Relaxed structures: YCo3B2

In YCo3B2, a fraction x of the Y atoms was replaced by Zr. Every composition used one cell of 12 atoms with 2 of these sites, and the atoms and the lattice relaxed.

ZrCo3B2 (P6/mmm), relaxed in PBE (VASP):
{"group": "P6/mmm", "cell": {"a": 4.855, "c": 3.037}, "sites": [["B", "2c", "1/3", "2/3", 0], ["Co", "3g", 0, 0.5, 0.5], ["Zr", "1a", 0, 0, 0]]}
